Relaxed structures: CsKLaBiSe4

In CsKLaBiSe4, every Se atom was replaced by S or Te. Each began in the structure of CsKLaBiSe4, and the atoms and the lattice relaxed within its symmetry.

CsKLaBiSe4 (P2/m), relaxed in HSE06 (VASP):
{"group": "P2/m", "cell": {"a": 7.613, "b": 4.39, "c": 8.482, "beta": 107.45}, "sites": [["Bi", "1g", 0.5, 0, 0.5], ["Cs", "1e", 0.5, 0.5, 0], ["K", "1a", 0, 0, 0], ["La", "1f", 0, 0.5, 0.5], ["Se", "2m", 0.2343, 0, 0.697], ["Se", "2n", 0.2679, 0.5, 0.2998]]}

CsKLaBiSe4 (P2/m), relaxed in AM05 (VASP):
{"group": "P2/m", "cell": {"a": 7.587, "b": 4.374, "c": 8.434, "beta": 107.49}, "sites": [["Bi", "1g", 0.5, 0, 0.5], ["Cs", "1e", 0.5, 0.5, 0], ["K", "1a", 0, 0, 0], ["La", "1f", 0, 0.5, 0.5], ["Se", "2m", 0.2329, 0, 0.6965], ["Se", "2n", 0.2669, 0.5, 0.2996]]}

CsKLaBiSe4 (P2/m), relaxed in mBEEF (VASP):
{"group": "P2/m", "cell": {"a": 7.652, "b": 4.418, "c": 8.502, "beta": 107.54}, "sites": [["Bi", "1g", 0.5, 0, 0.5], ["Cs", "1e", 0.5, 0.5, 0], ["K", "1a", 0, 0, 0], ["La", "1f", 0, 0.5, 0.5], ["Se", "2m", 0.2322, 0, 0.6957], ["Se", "2n", 0.2664, 0.5, 0.2999]]}

CsKLaBiS4 (P2/m), relaxed in PBEsol (GPAW):
{"group": "P2/m", "cell": {"a": 7.288, "b": 4.201, "c": 8.053, "beta": 107.57}, "sites": [["Bi", "1g", 0.5, 0, 0.5], ["Cs", "1e", 0.5, 0.5, 0], ["K", "1a", 0, 0, 0], ["La", "1f", 0, 0.5, 0.5], ["S", "2m", 0.2326, 0, 0.6954], ["S", "2n", 0.266, 0.5, 0.2991]]}

CsKLaBiS4 (P2/m), relaxed in r2SCAN (VASP):
{"group": "P2/m", "cell": {"a": 7.359, "b": 4.245, "c": 8.176, "beta": 107.53}, "sites": [["Bi", "1g", 0.5, 0, 0.5], ["Cs", "1e", 0.5, 0.5, 0], ["K", "1a", 0, 0, 0], ["La", "1f", 0, 0.5, 0.5], ["S", "2m", 0.2325, 0, 0.694], ["S", "2n", 0.2665, 0.5, 0.3004]]}

CsKLaBiS4 (P2/m), relaxed in mBEEF (VASP):
{"group": "P2/m", "cell": {"a": 7.375, "b": 4.261, "c": 8.194, "beta": 107.6}, "sites": [["Bi", "1g", 0.5, 0, 0.5], ["Cs", "1e", 0.5, 0.5, 0], ["K", "1a", 0, 0, 0], ["La", "1f", 0, 0.5, 0.5], ["S", "2m", 0.2314, 0, 0.692], ["S", "2n", 0.2666, 0.5, 0.3019]]}

CsKLaBiTe4 (P2/m), relaxed in PBEsol (GPAW):
{"group": "P2/m", "cell": {"a": 8.021, "b": 4.608, "c": 8.923, "beta": 107.41}, "sites": [["Bi", "1g", 0.5, 0, 0.5], ["Cs", "1e", 0.5, 0.5, 0], ["K", "1a", 0, 0, 0], ["La", "1f", 0, 0.5, 0.5], ["Te", "2m", 0.2364, 0, 0.7026], ["Te", "2n", 0.2675, 0.5, 0.2961]]}

CsKLaBiTe4 (P2/m), relaxed in r2SCAN (VASP):
{"group": "P2/m", "cell": {"a": 8.138, "b": 4.681, "c": 9.064, "beta": 107.42}, "sites": [["Bi", "1g", 0.5, 0, 0.5], ["Cs", "1e", 0.5, 0.5, 0], ["K", "1a", 0, 0, 0], ["La", "1f", 0, 0.5, 0.5], ["Te", "2m", 0.2358, 0, 0.7014], ["Te", "2n", 0.2676, 0.5, 0.2971]]}

CsKLaBiTe4 (P2/m), relaxed in AM05 (VASP):
{"group": "P2/m", "cell": {"a": 8.078, "b": 4.645, "c": 9.004, "beta": 107.42}, "sites": [["Bi", "1g", 0.5, 0, 0.5], ["Cs", "1e", 0.5, 0.5, 0], ["K", "1a", 0, 0, 0], ["La", "1f", 0, 0.5, 0.5], ["Te", "2m", 0.2356, 0, 0.6997], ["Te", "2n", 0.2685, 0.5, 0.2991]]}

CsKLaBiTe4 (P2/m), relaxed in mBEEF (VASP):
{"group": "P2/m", "cell": {"a": 8.162, "b": 4.704, "c": 9.072, "beta": 107.52}, "sites": [["Bi", "1g", 0.5, 0, 0.5], ["Cs", "1e", 0.5, 0.5, 0], ["K", "1a", 0, 0, 0], ["La", "1f", 0, 0.5, 0.5], ["Te", "2m", 0.2353, 0, 0.6987], ["Te", "2n", 0.2688, 0.5, 0.3]]}

CsKLaBiS4 (P2/m), held on the lattice of CsKLaBiSe4, relaxed in HSE06 (VASP):
{"group": "P2/m", "cell": {"a": 7.613, "b": 4.39, "c": 8.483, "beta": 107.45}, "sites": [["Bi", "1g", 0.5, 0, 0.5], ["Cs", "1e", 0.5, 0.5, 0], ["K", "1a", 0, 0, 0], ["La", "1f", 0, 0.5, 0.5], ["S", "2m", 0.2305, 0, 0.6837], ["S", "2n", 0.2724, 0.5, 0.3124]]}

CsKLaBiS4 (P2/m), held on the lattice of CsKLaBiSe4, relaxed in PBEsol (GPAW):
{"group": "P2/m", "cell": {"a": 7.549, "b": 4.348, "c": 8.365, "beta": 107.5}, "sites": [["Bi", "1g", 0.5, 0, 0.5], ["Cs", "1e", 0.5, 0.5, 0], ["K", "1a", 0, 0, 0], ["La", "1f", 0, 0.5, 0.5], ["S", "2m", 0.23, 0, 0.6856], ["S", "2n", 0.2705, 0.5, 0.3098]]}

CsKLaBiS4 (P2/m), held on the lattice of CsKLaBiSe4, relaxed in r2SCAN (VASP):
{"group": "P2/m", "cell": {"a": 7.631, "b": 4.399, "c": 8.487, "beta": 107.48}, "sites": [["Bi", "1g", 0.5, 0, 0.5], ["Cs", "1e", 0.5, 0.5, 0], ["K", "1a", 0, 0, 0], ["La", "1f", 0, 0.5, 0.5], ["S", "2m", 0.2298, 0, 0.6846], ["S", "2n", 0.2708, 0.5, 0.3106]]}

CsKLaBiS4 (P2/m), held on the lattice of CsKLaBiSe4, relaxed in mBEEF (VASP):
{"group": "P2/m", "cell": {"a": 7.651, "b": 4.418, "c": 8.503, "beta": 107.55}, "sites": [["Bi", "1g", 0.5, 0, 0.5], ["Cs", "1e", 0.5, 0.5, 0], ["K", "1a", 0, 0, 0], ["La", "1f", 0, 0.5, 0.5], ["S", "2m", 0.2285, 0, 0.683], ["S", "2n", 0.2705, 0.5, 0.3114]]}
